Relaxed structures: AlIn3N4

Biaxial strain was applied to AlIn3N4 in the (010) plane. Positive strain is tensile. Indices refer to the conventional cell of the ordered crystal (Cm). The atoms and the rest of the lattice relaxed, so that the only stress is the imposed one.

AlIn3N4 (Cm), -0.75% biaxial strain in the (010) plane, relaxed in r2SCAN (VASP):
{"group": "Cm", "cell": {"a": 12.51, "b": 3.446, "c": 5.911, "beta": 117.85}, "sites": [["Al", "2a", 0.0003, 0.5, 0.8381], ["In", "2a", 0.2423, 0, 0.9114], ["In", "2a", 0.2563, 0.5, 0.4224], ["In", "2a", 0.4983, 0.5, 0.3256], ["N", "2a", 0.1721, 0.5, 0.0107], ["N", "2a", 0.1893, 0, 0.5175], ["N", "2a", 0.4381, 0, 0.0778], ["N", "2a", 0.4534, 0.5, 0.6464]]}

AlIn3N4 (Cm), -0.75% biaxial strain in the (010) plane, relaxed in LDA (VASP):
{"group": "Cm", "cell": {"a": 12.398, "b": 3.414, "c": 5.848, "beta": 117.83}, "sites": [["Al", "2a", 0.4999, 0, 0.8369], ["In", "2a", 0.2428, 0, 0.9124], ["In", "2a", 0.2562, 0.5, 0.4222], ["In", "2a", 0.4983, 0.5, 0.3261], ["N", "2a", 0.1726, 0.5, 0.0108], ["N", "2a", 0.1893, 0, 0.5177], ["N", "2a", 0.438, 0, 0.0791], ["N", "2a", 0.4528, 0.5, 0.6449]]}

AlIn3N4 (Cm), -1.5% biaxial strain in the (010) plane, relaxed in r2SCAN (VASP):
{"group": "Cm", "cell": {"a": 12.415, "b": 3.47, "c": 5.866, "beta": 117.85}, "sites": [["Al", "2a", 0.0002, 0.5, 0.8377], ["In", "2a", 0.2416, 0, 0.9115], ["In", "2a", 0.2561, 0.5, 0.4233], ["In", "2a", 0.4976, 0.5, 0.3241], ["N", "2a", 0.1725, 0.5, 0.0097], ["N", "2a", 0.1897, 0, 0.5161], ["N", "2a", 0.4382, 0, 0.0792], ["N", "2a", 0.454, 0.5, 0.6484]]}

AlIn3N4 (Cm), -1.5% biaxial strain in the (010) plane, relaxed in LDA (VASP):
{"group": "Cm", "cell": {"a": 12.304, "b": 3.438, "c": 5.804, "beta": 117.83}, "sites": [["Al", "2a", 0.4997, 0, 0.8364], ["In", "2a", 0.2421, 0, 0.9126], ["In", "2a", 0.2561, 0.5, 0.423], ["In", "2a", 0.4978, 0.5, 0.3246], ["N", "2a", 0.1729, 0.5, 0.0097], ["N", "2a", 0.1897, 0, 0.5162], ["N", "2a", 0.4381, 0, 0.0806], ["N", "2a", 0.4535, 0.5, 0.647]]}

AlIn3N4 (Cm), -2.25% biaxial strain in the (010) plane, relaxed in r2SCAN (VASP):
{"group": "Cm", "cell": {"a": 12.321, "b": 3.495, "c": 5.821, "beta": 117.85}, "sites": [["Al", "2a", 0.5, 0, 0.8373], ["In", "2a", 0.2408, 0, 0.9117], ["In", "2a", 0.256, 0.5, 0.4241], ["In", "2a", 0.497, 0.5, 0.3225], ["N", "2a", 0.173, 0.5, 0.0086], ["N", "2a", 0.1901, 0, 0.5146], ["N", "2a", 0.4384, 0, 0.0807], ["N", "2a", 0.4547, 0.5, 0.6505]]}

AlIn3N4 (Cm), -2.25% biaxial strain in the (010) plane, relaxed in LDA (VASP):
{"group": "Cm", "cell": {"a": 12.21, "b": 3.464, "c": 5.759, "beta": 117.83}, "sites": [["Al", "2a", 0.4995, 0, 0.8358], ["In", "2a", 0.2413, 0, 0.9128], ["In", "2a", 0.2559, 0.5, 0.4239], ["In", "2a", 0.4971, 0.5, 0.3229], ["N", "2a", 0.1734, 0.5, 0.0086], ["N", "2a", 0.1902, 0, 0.5147], ["N", "2a", 0.4384, 0, 0.0821], ["N", "2a", 0.4542, 0.5, 0.6492]]}

AlIn3N4 (Cm), -2.25% biaxial strain in the (010) plane, other dimensions held, relaxed in r2SCAN (VASP):
{"group": "Cm", "cell": {"a": 12.321, "b": 3.424, "c": 5.821, "beta": 117.85}, "sites": [["Al", "2a", 0.5, 0, 0.8372], ["In", "2a", 0.2416, 0, 0.9118], ["In", "2a", 0.2569, 0.5, 0.4235], ["In", "2a", 0.4976, 0.5, 0.3241], ["N", "2a", 0.1722, 0.5, 0.0106], ["N", "2a", 0.1895, 0, 0.5164], ["N", "2a", 0.4378, 0, 0.0779], ["N", "2a", 0.4544, 0.5, 0.6485]]}

AlIn3N4 (Cm), -2.25% biaxial strain in the (010) plane, other dimensions held, relaxed in LDA (VASP):
{"group": "Cm", "cell": {"a": 12.21, "b": 3.391, "c": 5.759, "beta": 117.83}, "sites": [["Al", "2a", 0.4995, 0, 0.8358], ["In", "2a", 0.2421, 0, 0.9129], ["In", "2a", 0.2569, 0.5, 0.4233], ["In", "2a", 0.4978, 0.5, 0.3246], ["N", "2a", 0.1725, 0.5, 0.0107], ["N", "2a", 0.1896, 0, 0.5166], ["N", "2a", 0.4377, 0, 0.0791], ["N", "2a", 0.4539, 0.5, 0.6469]]}
